Relaxed structures: Ru2Ge3

The amount of Ag in Ru2Ge3 was varied, by putting it in place of one Ru atom (site 1 of 3) in cells of 40 and 20 atoms. In each cell the atoms and the lattice relaxed.

Ag substituting for Ru (site 1 of 3) in Ru2Ge3 (P-4c2), 6.25% Ag, relaxed in r2SCAN (our DFT code):
{"group": "I222", "cell": {"a": 8.164, "b": 8.177, "c": 18.528}, "sites": [["Ag", "2a", 0, 0, 0], ["Ge", "4e", 0.1608, 0.5, 0.5], ["Ge", "4f", 0.1817, 0.5, 0], ["Ge", "8k", 0.0047, 0.3281, 0.2509], ["Ge", "8k", 0.0503, 0.2063, 0.5898], ["Ge", "8k", 0.0807, 0.2348, 0.0787], ["Ge", "8k", 0.2087, 0.0571, 0.8355], ["Ge", "8k", 0.2288, 0.0759, 0.3261], ["Ru", "2c", 0, 0, 0.5], ["Ru", "4i", 0, 0, 0.2519], ["Ru", "4j", 0, 0.5, 0.1245], ["Ru", "4j", 0, 0.5, 0.3751], ["Ru", "8k", 0.2452, 0.247, 0.9362], ["Ru", "8k", 0.2475, 0.2513, 0.689]]}

Ag substituting for Ru (site 1 of 3) in Ru2Ge3 (P-4c2), 6.25% Ag, relaxed in PBEsol (our DFT code):
{"group": "I222", "cell": {"a": 8.129, "b": 8.133, "c": 18.434}, "sites": [["Ag", "2a", 0, 0, 0], ["Ge", "4e", 0.1615, 0.5, 0.5], ["Ge", "4f", 0.1795, 0.5, 0], ["Ge", "8k", 0.0042, 0.3286, 0.2509], ["Ge", "8k", 0.0539, 0.2076, 0.5886], ["Ge", "8k", 0.0794, 0.2321, 0.0796], ["Ge", "8k", 0.2099, 0.06, 0.8347], ["Ge", "8k", 0.2265, 0.0744, 0.3273], ["Ru", "2c", 0, 0, 0.5], ["Ru", "4i", 0, 0, 0.2517], ["Ru", "4j", 0, 0.5, 0.1247], ["Ru", "4j", 0, 0.5, 0.3751], ["Ru", "8k", 0.2459, 0.2478, 0.9369], ["Ru", "8k", 0.2479, 0.251, 0.6894]]}

Ag substituting for Ru (site 1 of 3) in Ru2Ge3 (P-4c2), 6.25% Ag, relaxed in HSE06 (our DFT code):
{"group": "I222", "cell": {"a": 8.121, "b": 8.131, "c": 18.458}, "sites": [["Ag", "2a", 0, 0, 0], ["Ge", "4e", 0.162, 0.5, 0.5], ["Ge", "4f", 0.1814, 0.5, 0], ["Ge", "8k", 0.0042, 0.3272, 0.2511], ["Ge", "8k", 0.0534, 0.207, 0.5889], ["Ge", "8k", 0.078, 0.233, 0.0798], ["Ge", "8k", 0.2085, 0.0584, 0.8356], ["Ge", "8k", 0.2264, 0.0742, 0.3268], ["Ru", "2c", 0, 0, 0.5], ["Ru", "4i", 0, 0, 0.2513], ["Ru", "4j", 0, 0.5, 0.1251], ["Ru", "4j", 0, 0.5, 0.3753], ["Ru", "8k", 0.2472, 0.2488, 0.9359], ["Ru", "8k", 0.2479, 0.2507, 0.6889]]}

Ag substituting for Ru (site 1 of 3) in Ru2Ge3 (P-4c2), 12.5% Ag, relaxed in r2SCAN (our DFT code):
{"group": "C222", "cell": {"a": 8.217, "b": 8.22, "c": 9.291}, "sites": [["Ag", "2d", 0, 0, 0.5], ["Ge", "4e", 0.1721, 0.5, 0], ["Ge", "4h", 0, 0.335, 0.5], ["Ge", "8l", 0.0673, 0.2186, 0.8398], ["Ge", "8l", 0.225, 0.0666, 0.3287], ["Ru", "2a", 0, 0, 0], ["Ru", "4j", 0, 0.5, 0.2492], ["Ru", "4k", 0.25, 0.25, 0.1171], ["Ru", "4k", 0.25, 0.25, 0.6295]]}

Ag substituting for Ru (site 1 of 3) in Ru2Ge3 (P-4c2), 12.5% Ag, relaxed in PBEsol (our DFT code):
{"group": "C222", "cell": {"a": 8.169, "b": 8.185, "c": 9.238}, "sites": [["Ag", "2d", 0, 0, 0.5], ["Ge", "4e", 0.1713, 0.5, 0], ["Ge", "4h", 0, 0.3352, 0.5], ["Ge", "8l", 0.0678, 0.2185, 0.8393], ["Ge", "8l", 0.2234, 0.0673, 0.3285], ["Ru", "2a", 0, 0, 0], ["Ru", "4j", 0, 0.5, 0.2492], ["Ru", "4k", 0.25, 0.25, 0.1164], ["Ru", "4k", 0.25, 0.25, 0.6276]]}

Ag substituting for Ru (site 1 of 3) in Ru2Ge3 (P-4c2), 12.5% Ag, relaxed in r2SCAN+rVV10 (VASP):
{"group": "C222", "cell": {"a": 8.207, "b": 8.209, "c": 9.274}, "sites": [["Ag", "2d", 0, 0, 0.5], ["Ge", "4e", 0.1721, 0.5, 0], ["Ge", "4h", 0, 0.3345, 0.5], ["Ge", "8l", 0.0672, 0.2181, 0.8393], ["Ge", "8l", 0.2245, 0.067, 0.329], ["Ru", "2a", 0, 0, 0], ["Ru", "4j", 0, 0.5, 0.2498], ["Ru", "4k", 0.25, 0.25, 0.1172], ["Ru", "4k", 0.25, 0.25, 0.6291]]}

Ag substituting for Ru (site 1 of 3) in Ru2Ge3 (P-4c2), 12.5% Ag, relaxed in HSE06 (our DFT code):
{"group": "C222", "cell": {"a": 8.173, "b": 8.174, "c": 9.267}, "sites": [["Ag", "2a", 0, 0, 0], ["Ge", "4e", 0.1662, 0.5, 0], ["Ge", "4h", 0, 0.3271, 0.5], ["Ge", "8l", 0.0668, 0.2244, 0.1723], ["Ge", "8l", 0.2176, 0.0672, 0.6607], ["Ru", "2d", 0, 0, 0.5], ["Ru", "4j", 0, 0.5, 0.2511], ["Ru", "4k", 0.25, 0.25, 0.3832], ["Ru", "4k", 0.25, 0.25, 0.8699]]}
